Relaxed structures: In2Al4As5Sb

In In2Al4As5Sb, one Al atom in 16 (site 2 of 4) was replaced by Ga, Ge or Sn. All runs used one cell of 48 atoms, in which the atoms and the lattice relaxed.

In2Al4As5Sb (P3m1), relaxed in B3LYP:
{"group": "P3m1", "cell": {"a": 4.211, "c": 20.848}, "sites": [["Al", "1b", "1/3", "2/3", 0.1578], ["Al", "1c", "2/3", "1/3", 0.0007], ["Al", "1c", "2/3", "1/3", 0.3354], ["Al", "1c", "2/3", "1/3", 0.6681], ["As", "1b", "1/3", "2/3", 0.038], ["As", "1b", "1/3", "2/3", 0.3721], ["As", "1b", "1/3", "2/3", 0.7048], ["As", "1c", "2/3", "1/3", 0.5489], ["As", "1c", "2/3", "1/3", 0.8815], ["In", "1b", "1/3", "2/3", 0.501], ["In", "1b", "1/3", "2/3", 0.8337], ["Sb", "1c", "2/3", "1/3", 0.206]]}

Ga substituting for Al (site 2 of 4) in In2Al4As5Sb (P3m1), 1 in 16, relaxed in r2SCAN:
{"group": "P3m1", "cell": {"a": 8.322, "c": 20.597}, "sites": [["Al", "1a", 0, 0, 0.6638], ["Al", "1a", 0, 0, 0.9995], ["Al", "1c", "2/3", "1/3", 0.8427], ["Al", "3d", 0.0001, 0.5, 0.6639], ["Al", "3d", 0.1666, 0.3333, 0.8427], ["Al", "3d", 0.5, 0, 0.9995], ["Al", "3d", 0.5003, 0.0005, 0.3317], ["As", "1a", 0, 0, 0.1187], ["As", "1a", 0, 0, 0.4514], ["As", "1c", "2/3", "1/3", 0.2952], ["As", "1c", "2/3", "1/3", 0.6277], ["As", "1c", "2/3", "1/3", 0.9626], ["As", "3d", 0.0001, 0.5, 0.1187], ["As", "3d", 0.1667, 0.3333, 0.9626], ["As", "3d", 0.1667, 0.3334, 0.6276], ["As", "3d", 0.1669, 0.3338, 0.2951], ["As", "3d", 0.5002, 0.0003, 0.451], ["Ga", "1a", 0, 0, 0.3319], ["In", "1c", "2/3", "1/3", 0.1665], ["In", "1c", "2/3", "1/3", 0.4991], ["In", "3d", 0.1666, 0.3331, 0.1666], ["In", "3d", 0.1669, 0.3338, 0.4989], ["Sb", "1a", 0, 0, 0.7934], ["Sb", "3d", 0.0001, 0.5, 0.7935]]}

Ga substituting for Al (site 2 of 4) in In2Al4As5Sb (P3m1), 1 in 16, relaxed in PBEsol:
{"group": "P3m1", "cell": {"a": 8.307, "c": 20.529}, "sites": [["Al", "1a", 0, 0, 0.6636], ["Al", "1a", 0, 0, 0.9994], ["Al", "1c", "2/3", "1/3", 0.8426], ["Al", "3d", 0.0001, 0.5, 0.6637], ["Al", "3d", 0.1666, 0.3333, 0.8426], ["Al", "3d", 0.5, 0, 0.9994], ["Al", "3d", 0.5002, 0.0005, 0.3315], ["As", "1a", 0, 0, 0.119], ["As", "1a", 0, 0, 0.4516], ["As", "1c", "2/3", "1/3", 0.2952], ["As", "1c", "2/3", "1/3", 0.6277], ["As", "1c", "2/3", "1/3", 0.9628], ["As", "3d", 0.0001, 0.5001, 0.119], ["As", "3d", 0.1667, 0.3333, 0.9629], ["As", "3d", 0.1667, 0.3333, 0.6275], ["As", "3d", 0.1667, 0.3334, 0.2952], ["As", "3d", 0.5002, 0.0004, 0.4512], ["Ga", "1a", 0, 0, 0.3319], ["In", "1c", "2/3", "1/3", 0.1667], ["In", "1c", "2/3", "1/3", 0.4992], ["In", "3d", 0.1665, 0.3331, 0.1668], ["In", "3d", 0.1669, 0.3338, 0.4989], ["Sb", "1a", 0, 0, 0.7932], ["Sb", "3d", 0.0001, 0.5, 0.7933]]}

Ga substituting for Al (site 2 of 4) in In2Al4As5Sb (P3m1), 1 in 16, relaxed in B3LYP:
{"group": "P3m1", "cell": {"a": 8.425, "c": 20.857}, "sites": [["Al", "1a", 0, 0, 0.6646], ["Al", "1a", 0, 0, 0.9993], ["Al", "1c", "2/3", "1/3", 0.8422], ["Al", "3d", 0, 0.5, 0.6647], ["Al", "3d", 0.1666, 0.3333, 0.8422], ["Al", "3d", 0.5, 0.0001, 0.9992], ["Al", "3d", 0.5002, 0.0004, 0.332], ["As", "1a", 0, 0, 0.1184], ["As", "1a", 0, 0, 0.4521], ["As", "1c", "2/3", "1/3", 0.2951], ["As", "1c", "2/3", "1/3", 0.6281], ["As", "1c", "2/3", "1/3", 0.9619], ["As", "3d", 0.1666, 0.3333, 0.962], ["As", "3d", 0.1667, 0.3335, 0.628], ["As", "3d", 0.1676, 0.3353, 0.2948], ["As", "3d", 0.5001, 0.0001, 0.1183], ["As", "3d", 0.5001, 0.0002, 0.4512], ["Ga", "1a", 0, 0, 0.3321], ["In", "1c", "2/3", "1/3", 0.1662], ["In", "1c", "2/3", "1/3", 0.4992], ["In", "3d", 0.1667, 0.3334, 0.166], ["In", "3d", 0.167, 0.3339, 0.4991], ["Sb", "1a", 0, 0, 0.794], ["Sb", "3d", 0, 0.5, 0.7941]]}

Ge substituting for Al (site 2 of 4) in In2Al4As5Sb (P3m1), 1 in 16, spin-polarized, relaxed in r2SCAN:
{"group": "P3m1", "cell": {"a": 8.346, "c": 20.578}, "sites": [["Al", "1a", 0, 0, 0.0003], ["Al", "1a", 0, 0, 0.6637], ["Al", "1c", "2/3", "1/3", 0.8423], ["Al", "3d", 0.0003, 0.5001, 0.664], ["Al", "3d", 0.1665, 0.3329, 0.8428], ["Al", "3d", 0.5001, 0.0003, 0.9992], ["Al", "3d", 0.5003, 0.0005, 0.3321], ["As", "1a", 0, 0, 0.12], ["As", "1a", 0, 0, 0.4511], ["As", "1c", "2/3", "1/3", 0.2955], ["As", "1c", "2/3", "1/3", 0.6283], ["As", "1c", "2/3", "1/3", 0.9624], ["As", "3d", 0.1665, 0.3329, 0.9629], ["As", "3d", 0.1666, 0.3332, 0.6276], ["As", "3d", 0.1719, 0.3439, 0.2949], ["As", "3d", 0.5004, 0.0008, 0.1185], ["As", "3d", 0.5005, 0.001, 0.4513], ["Ge", "1a", 0, 0, 0.3291], ["In", "1c", "2/3", "1/3", 0.1667], ["In", "1c", "2/3", "1/3", 0.4997], ["In", "3d", 0.1671, 0.3343, 0.4986], ["In", "3d", 0.1676, 0.3352, 0.1663], ["Sb", "1a", 0, 0, 0.7935], ["Sb", "3d", 0.0004, 0.5002, 0.7937]]}

Ge substituting for Al (site 2 of 4) in In2Al4As5Sb (P3m1), 1 in 16, spin-polarized, relaxed in PBEsol:
{"group": "P3m1", "cell": {"a": 8.33, "c": 20.51}, "sites": [["Al", "1a", 0, 0, 0.6635], ["Al", "1a", 0, 0, 0], ["Al", "1c", "2/3", "1/3", 0.8422], ["Al", "3d", 0.0005, 0.5002, 0.6637], ["Al", "3d", 0.1665, 0.3329, 0.8427], ["Al", "3d", 0.5001, 0.0003, 0.999], ["Al", "3d", 0.5006, 0.0013, 0.3321], ["As", "1a", 0, 0, 0.1202], ["As", "1a", 0, 0, 0.451], ["As", "1c", "2/3", "1/3", 0.2953], ["As", "1c", "2/3", "1/3", 0.6285], ["As", "1c", "2/3", "1/3", 0.9626], ["As", "3d", 0.1665, 0.3329, 0.9631], ["As", "3d", 0.1665, 0.333, 0.6274], ["As", "3d", 0.1712, 0.3424, 0.2951], ["As", "3d", 0.5003, 0.0006, 0.1188], ["As", "3d", 0.5007, 0.0014, 0.4516], ["Ge", "1a", 0, 0, 0.329], ["In", "1c", "2/3", "1/3", 0.1666], ["In", "1c", "2/3", "1/3", 0.5001], ["In", "3d", 0.1672, 0.3343, 0.4986], ["In", "3d", 0.1675, 0.3349, 0.1663], ["Sb", "1a", 0, 0, 0.7933], ["Sb", "3d", 0.0005, 0.5003, 0.7935]]}

Sn substituting for Al (site 2 of 4) in In2Al4As5Sb (P3m1), 1 in 16, spin-polarized, relaxed in r2SCAN:
{"group": "P3m1", "cell": {"a": 8.373, "c": 20.65}, "sites": [["Al", "1a", 0, 0, 0], ["Al", "1a", 0, 0, 0.6639], ["Al", "1c", "2/3", "1/3", 0.8422], ["Al", "3d", 0.0001, 0.5001, 0.665], ["Al", "3d", 0.1662, 0.3325, 0.8428], ["Al", "3d", 0.5003, 0.0006, 0.998], ["Al", "3d", 0.5006, 0.0012, 0.3327], ["As", "1a", 0, 0, 0.1201], ["As", "1a", 0, 0, 0.4577], ["As", "1c", "2/3", "1/3", 0.2953], ["As", "1c", "2/3", "1/3", 0.6288], ["As", "1c", "2/3", "1/3", 0.9618], ["As", "3d", 0.1663, 0.3326, 0.9626], ["As", "3d", 0.1671, 0.3343, 0.6288], ["As", "3d", 0.1786, 0.3573, 0.2923], ["As", "3d", 0.5006, 0.0012, 0.4516], ["As", "3d", 0.5012, 0.0025, 0.1172], ["In", "1c", "2/3", "1/3", 0.1664], ["In", "1c", "2/3", "1/3", 0.5003], ["In", "3d", 0.1687, 0.3374, 0.1639], ["In", "3d", 0.1689, 0.3379, 0.5005], ["Sb", "1a", 0, 0, 0.7936], ["Sb", "3d", 0.0005, 0.5002, 0.7943], ["Sn", "1a", 0, 0, 0.329]]}

Sn substituting for Al (site 2 of 4) in In2Al4As5Sb (P3m1), 1 in 16, spin-polarized, relaxed in PBEsol:
{"group": "P3m1", "cell": {"a": 8.354, "c": 20.581}, "sites": [["Al", "1a", 0, 0, 0], ["Al", "1a", 0, 0, 0.6635], ["Al", "1c", "2/3", "1/3", 0.842], ["Al", "3d", 0.0002, 0.5001, 0.6648], ["Al", "3d", 0.1661, 0.3322, 0.8427], ["Al", "3d", 0.5003, 0.0006, 0.9977], ["Al", "3d", 0.5011, 0.0021, 0.3327], ["As", "1a", 0, 0, 0.1204], ["As", "1a", 0, 0, 0.4578], ["As", "1c", "2/3", "1/3", 0.2952], ["As", "1c", "2/3", "1/3", 0.629], ["As", "1c", "2/3", "1/3", 0.9619], ["As", "3d", 0.1662, 0.3324, 0.9629], ["As", "3d", 0.1671, 0.3343, 0.6287], ["As", "3d", 0.1784, 0.3568, 0.2923], ["As", "3d", 0.5008, 0.0016, 0.4519], ["As", "3d", 0.5013, 0.0026, 0.1173], ["In", "1c", "2/3", "1/3", 0.1665], ["In", "1c", "2/3", "1/3", 0.5008], ["In", "3d", 0.1687, 0.3375, 0.1639], ["In", "3d", 0.169, 0.338, 0.5004], ["Sb", "1a", 0, 0, 0.7932], ["Sb", "3d", 0.0007, 0.5003, 0.7942], ["Sn", "1a", 0, 0, 0.329]]}
